Computed properties of Co3CuN (Pm-3m)

The starting structure is a calculated one from the Materials Cloud three-dimensional crystals database, as copied in the data set Massive Atomic Diversity.

Method
Our DFT code relaxed the cell in r2SCAN, with our DFT code's soft PAW datasets, plane waves to 500 eV, Gaussian smearing of 0.1 eV. A copy was also relaxed with the hybrid HSE06 (our DFT code) and PBEsol (VASP).

Computing times, on virtual CPUs of a shared AMD EPYC server
Method | k-points | One run
r2SCAN (our DFT code) | 9×9×9 | 28 s on 1 CPU
r2SCAN (VASP) | 9×9×9 | not given
PBEsol (VASP) | 9×9×9 | not given
r2SCAN+SOC (VASP) | 9×9×9 | not given
TASK (VASP) | 9×9×9 | not given
rSCAN (VASP) | 9×9×9 | not given
HSE06 (our DFT code) | 7×7×7 | 40 s on 4 CPUs
RPA@PBEsol (VASP) | n/a | not given
PBEsol+DMFT (w2dynamics) | 18×18×18 | not given
One run is the wall time to compute the 5-atom cell from scratch, at fixed geometry with those k-points, plus any analysis of its bands, orbitals and charges, which differs between methods. The RPA's time for a cell covers about twenty starts of its program, on the primitive cell and several k-meshes, which count as one run. DMFT's k-points and times are for primitive cells, which can have fewer atoms, and one run covers its bands and all the iterations of its loop.

r2SCAN tends to overstate a metal's moments. HSE06 tends to make a metal's bands too wide and its moments too large, so a GGA is often nearer to measurement. Bulk Co3CuN was computed with parallel spins. At its relaxed geometry under PBEsol, one antiparallel start ends about 50 meV per magnetic atom higher, and no other order was tried. That test may not hold for r2SCAN, which finds much larger moments.

Properties
Property | Method and value
Formation energy (eV/atom) | r2SCAN gives 0.029, HSE06 gives −0.045, PBEsol gives −0.039
Spin moment per atom (μB) | r2SCAN gives 1.00, HSE06 gives 1.09, PBEsol gives 0.77
Volume per atom (Å³) | r2SCAN gives 10.33, HSE06 gives 10.57, PBEsol gives 9.96
Bulk modulus (GPa) | r2SCAN gives 213, HSE06 gives 197, PBEsol gives 233

It has no band gap in r2SCAN, and the states at the Fermi level are mainly Co d. It has none in HSE06 either. LDA in our DFT code disagrees on the spin moment per atom, giving 0.46 μB. The hybrid HSE06 in the program VASP has no result, as it failed a test of convergence. Dynamical mean-field theory (PBEsol+DMFT in w2dynamics; U = 8.1 eV and J = 0.88 eV on Co d; a static U of 6 eV on N p) describes the paramagnet at 600 K. Such results depend on U and J, and some true Mott insulators stay metals. The paramagnet is a metal whose quasiparticles are damped, so its mass enhancement is rough. It has a mass enhancement of 2.9 and unscreened d moments of up to 0.9 μB.

Stability
At 0 K, LDA in our DFT code finds no imaginary vibration at the zone centre. In r2SCAN it is unstable against its elements. The RPA's numerical error is about 5 meV per atom in a crystal with a clear gap and 15 in one without (40 in a magnetic metal), or at times three times that, so it doesn't resolve smaller differences. Its formation energies count from magnetic elements whose own energies can be 0.1 to 0.2 eV per atom off. In RPA@PBEsol (VASP), at the r2SCAN geometry and so with some strain energy, this crystal's formation energy from the elements is 0.099 eV/atom.

Structure
The crystal is cubic, Pm-3m (No. 221), with a = 3.724 Å. Its sites are N 1b (1/2, 1/2, 1/2); Co 3c (0, 1/2, 1/2); Cu 1a (0, 0, 0).